Relaxed structures: Sc3Pd2Zn3

In Sc3Pd2Zn3, every Pd atom was replaced by Cu, Ag or Au. Each began in the structure of Sc3Pd2Zn3, and the atoms and the lattice relaxed within its symmetry.

Sc3Pd2Zn3 (P-62m), relaxed in r2SCAN+SOC (doubtful: the k-mesh, or the interpolation on it, may be too coarse):
{"group": "P-62m", "cell": {"a": 6.946, "c": 3.442}, "sites": [["Pd", "2d", "1/3", "2/3", 0.5], ["Sc", "3f", 0, 0.4065, 0], ["Zn", "3g", 0, 0.7738, 0.5]]}

Sc3Pd2Zn3 (P-62m), relaxed in HSE06 (doubtful: the k-mesh, or the interpolation on it, may be too coarse):
{"group": "P-62m", "cell": {"a": 7.089, "c": 3.38}, "sites": [["Pd", "2d", "1/3", "2/3", 0.5], ["Sc", "3f", 0, 0.4119, 0], ["Zn", "3g", 0, 0.7705, 0.5]]}

Sc3Pd2Zn3 (P-62m), relaxed in HSE12s (doubtful: the k-mesh, or the interpolation on it, may be too coarse):
{"group": "P-62m", "cell": {"a": 7.105, "c": 3.386}, "sites": [["Pd", "2d", "1/3", "2/3", 0.5], ["Sc", "3f", 0, 0.4127, 0], ["Zn", "3g", 0, 0.7706, 0.5]]}

Sc3Cu2Zn3 (P-62m), relaxed in HSE06 (doubtful: the k-mesh, or the interpolation on it, may be too coarse):
{"group": "P-62m", "cell": {"a": 6.761, "c": 3.574}, "sites": [["Cu", "2d", "1/3", "2/3", 0.5], ["Sc", "3f", 0, 0.4034, 0], ["Zn", "3g", 0, 0.7668, 0.5]]}

Sc3Cu2Zn3 (P-62m), relaxed in HSE12s (doubtful: the k-mesh, or the interpolation on it, may be too coarse):
{"group": "P-62m", "cell": {"a": 6.79, "c": 3.59}, "sites": [["Cu", "2d", "1/3", "2/3", 0.5], ["Sc", "3f", 0, 0.4031, 0], ["Zn", "3g", 0, 0.7667, 0.5]]}

Sc3Ag2Zn3 (P-62m), unstable to distortion according to a learned potential, relaxed in PBEsol (doubtful: the k-mesh, or the interpolation on it, may be too coarse):
{"group": "P-62m", "cell": {"a": 6.843, "c": 3.643}, "sites": [["Ag", "2d", "1/3", "2/3", 0.5], ["Sc", "3f", 0, 0.3892, 0], ["Zn", "3g", 0, 0.7745, 0.5]]}

Sc3Ag2Zn3 (P-62m), unstable to distortion according to a learned potential, relaxed in r2SCAN+SOC (doubtful: the k-mesh, or the interpolation on it, may be too coarse):
{"group": "P-62m", "cell": {"a": 6.882, "c": 3.695}, "sites": [["Ag", "2d", "1/3", "2/3", 0.5], ["Sc", "3f", 0, 0.3881, 0], ["Zn", "3g", 0, 0.775, 0.5]]}

Sc3Ag2Zn3 (P-62m), unstable to distortion according to a learned potential, relaxed in HSE06 (doubtful: the k-mesh, or the interpolation on it, may be too coarse):
{"group": "P-62m", "cell": {"a": 6.979, "c": 3.685}, "sites": [["Ag", "2d", "1/3", "2/3", 0.5], ["Sc", "3f", 0, 0.392, 0], ["Zn", "3g", 0, 0.7736, 0.5]]}

Sc3Ag2Zn3 (P-62m), unstable to distortion according to a learned potential, relaxed in HSE12s (doubtful: the k-mesh, or the interpolation on it, may be too coarse):
{"group": "P-62m", "cell": {"a": 7.004, "c": 3.697}, "sites": [["Ag", "2d", "1/3", "2/3", 0.5], ["Sc", "3f", 0, 0.3924, 0], ["Zn", "3g", 0, 0.7731, 0.5]]}

Sc3Au2Zn3 (P-62m), unstable to distortion according to a learned potential, relaxed in PBEsol (doubtful: the k-mesh, or the interpolation on it, may be too coarse):
{"group": "P-62m", "cell": {"a": 6.98, "c": 3.486}, "sites": [["Au", "2d", "1/3", "2/3", 0.5], ["Sc", "3f", 0, 0.3983, 0], ["Zn", "3g", 0, 0.7774, 0.5]]}

Sc3Au2Zn3 (P-62m), unstable to distortion according to a learned potential, relaxed in r2SCAN+SOC (doubtful: the k-mesh, or the interpolation on it, may be too coarse):
{"group": "P-62m", "cell": {"a": 7.01, "c": 3.527}, "sites": [["Au", "2d", "1/3", "2/3", 0.5], ["Sc", "3f", 0, 0.4009, 0], ["Zn", "3g", 0, 0.7773, 0.5]]}

Sc3Au2Zn3 (P-62m), unstable to distortion according to a learned potential, relaxed in HSE06 (doubtful: the k-mesh, or the interpolation on it, may be too coarse):
{"group": "P-62m", "cell": {"a": 7.078, "c": 3.547}, "sites": [["Au", "2d", "1/3", "2/3", 0.5], ["Sc", "3f", 0, 0.4031, 0], ["Zn", "3g", 0, 0.776, 0.5]]}

Sc3Au2Zn3 (P-62m), unstable to distortion according to a learned potential, relaxed in HSE12s (doubtful: the k-mesh, or the interpolation on it, may be too coarse):
{"group": "P-62m", "cell": {"a": 7.105, "c": 3.548}, "sites": [["Au", "2d", "1/3", "2/3", 0.5], ["Sc", "3f", 0, 0.4042, 0], ["Zn", "3g", 0, 0.7756, 0.5]]}

Sc3Cu2Zn3 (P-62m), held on the lattice of Sc3Pd2Zn3, relaxed in r2SCAN (doubtful: the k-mesh, or the interpolation on it, may be too coarse):
{"group": "P-62m", "cell": {"a": 6.947, "c": 3.442}, "sites": [["Cu", "2d", "1/3", "2/3", 0.5], ["Sc", "3f", 0, 0.407, 0], ["Zn", "3g", 0, 0.7667, 0.5]]}

Sc3Cu2Zn3 (P-62m), held on the lattice of Sc3Pd2Zn3, relaxed in PBEsol (doubtful: the k-mesh, or the interpolation on it, may be too coarse):
{"group": "P-62m", "cell": {"a": 6.892, "c": 3.415}, "sites": [["Cu", "2d", "1/3", "2/3", 0.5], ["Sc", "3f", 0, 0.4072, 0], ["Zn", "3g", 0, 0.767, 0.5]]}

Sc3Cu2Zn3 (P-62m), held on the lattice of Sc3Pd2Zn3, relaxed in r2SCAN+SOC (doubtful: the k-mesh, or the interpolation on it, may be too coarse):
{"group": "P-62m", "cell": {"a": 6.946, "c": 3.442}, "sites": [["Cu", "2d", "1/3", "2/3", 0.5], ["Sc", "3f", 0, 0.407, 0], ["Zn", "3g", 0, 0.7666, 0.5]]}

Sc3Cu2Zn3 (P-62m), held on the lattice of Sc3Pd2Zn3, relaxed in HSE06 (doubtful: the k-mesh, or the interpolation on it, may be too coarse):
{"group": "P-62m", "cell": {"a": 7.089, "c": 3.38}, "sites": [["Cu", "2d", "1/3", "2/3", 0.5], ["Sc", "3f", 0, 0.4087, 0], ["Zn", "3g", 0, 0.7674, 0.5]]}

Sc3Cu2Zn3 (P-62m), held on the lattice of Sc3Pd2Zn3, relaxed in HSE12s (doubtful: the k-mesh, or the interpolation on it, may be too coarse):
{"group": "P-62m", "cell": {"a": 7.105, "c": 3.386}, "sites": [["Cu", "2d", "1/3", "2/3", 0.5], ["Sc", "3f", 0, 0.4081, 0], ["Zn", "3g", 0, 0.7678, 0.5]]}
